Relaxed structures: Sr5ZrTi4O15

One point defect at a time was put into Sr5ZrTi4O15: Ti vacancy (site 1 of 2); Ti vacancy (site 2 of 2). The perfect cell has 25 atoms. Its lattice was held, and the atoms relaxed.

Sr5ZrTi4O15 (R-3m), relaxed in PBE (Quantum ESPRESSO):
{"group": "R-3m", "cell": {"a": 5.623, "c": 34.533}, "sites": [["O", "9d", 0, 0.5, 0.5], ["O", "18h", 0.0016, 0.5008, 0.8988], ["O", "18h", 0.0096, 0.5048, 0.2979], ["Sr", "3b", 0, 0, 0.5], ["Sr", "6c", 0, 0, 0.1022], ["Sr", "6c", 0, 0, 0.297], ["Ti", "6c", 0, 0, 0.1996], ["Ti", "6c", 0, 0, 0.4016], ["Zr", "3a", 0, 0, 0]]}

A neutral Ti vacancy (site 1 of 2) in Sr5ZrTi4O15 (R-3m), 25-atom cell, spin-polarized, relaxed in PBE (Quantum ESPRESSO):
24
Lattice="-5.6232 0 0 2.8116 -4.8698 0 2.8116 1.6233 11.5111" pbc="T T T"
O -2.812 -3.233 1.152
O -4.205 -0.819 1.152
O -1.418 -0.819 1.152
Sr 0 -3.247 1.396
Sr 0 0 3.356
O -1.332 -2.478 3.587
O 1.332 -2.478 3.587
O -2.812 0.086 3.587
Ti 0 -3.247 4.646
Sr -2.812 -1.623 5.552
O 0 -1.61 5.833
O -1.394 0.805 5.833
O 1.394 0.805 5.833
Ti 0 0 6.889
Sr 0 -3.247 7.994
O 2.812 -3.25 8.031
O -1.403 -0.81 8.031
O 1.403 -0.81 8.031
Ti 2.812 -1.623 9.092
O 1.441 -2.415 10.231
O 4.182 -2.415 10.231
O 2.812 -0.041 10.231
Sr 0 0 10.424
Zr 0 -3.247 11.434

A neutral Ti vacancy (site 2 of 2) in Sr5ZrTi4O15 (R-3m), 25-atom cell, spin-polarized, relaxed in PBE (Quantum ESPRESSO):
24
Lattice="-5.6232 0 0 2.8116 -4.8698 0 2.8116 1.6233 11.5111" pbc="T T T"
O -2.812 -3.202 1.15
O -4.179 -0.834 1.15
O -1.444 -0.834 1.15
Sr 0 -3.247 1.475
Ti -2.812 -1.623 2.274
O -1.491 -2.386 3.437
O 1.491 -2.386 3.437
O -2.812 -0.099 3.437
Sr 0 0 3.682
Sr -2.812 -1.623 5.601
O 0 -1.521 5.825
O -1.318 0.761 5.825
O 1.318 0.761 5.825
Ti 0 0 6.964
Sr 0 -3.247 7.805
O 2.812 -3.241 8.072
O -1.41 -0.814 8.072
O 1.41 -0.814 8.072
Ti 2.812 -1.623 9.175
O 1.445 -2.412 10.272
O 4.178 -2.412 10.272
Sr 0 0 10.304
O 2.812 -0.045 10.272
Zr 0 -3.247 11.474
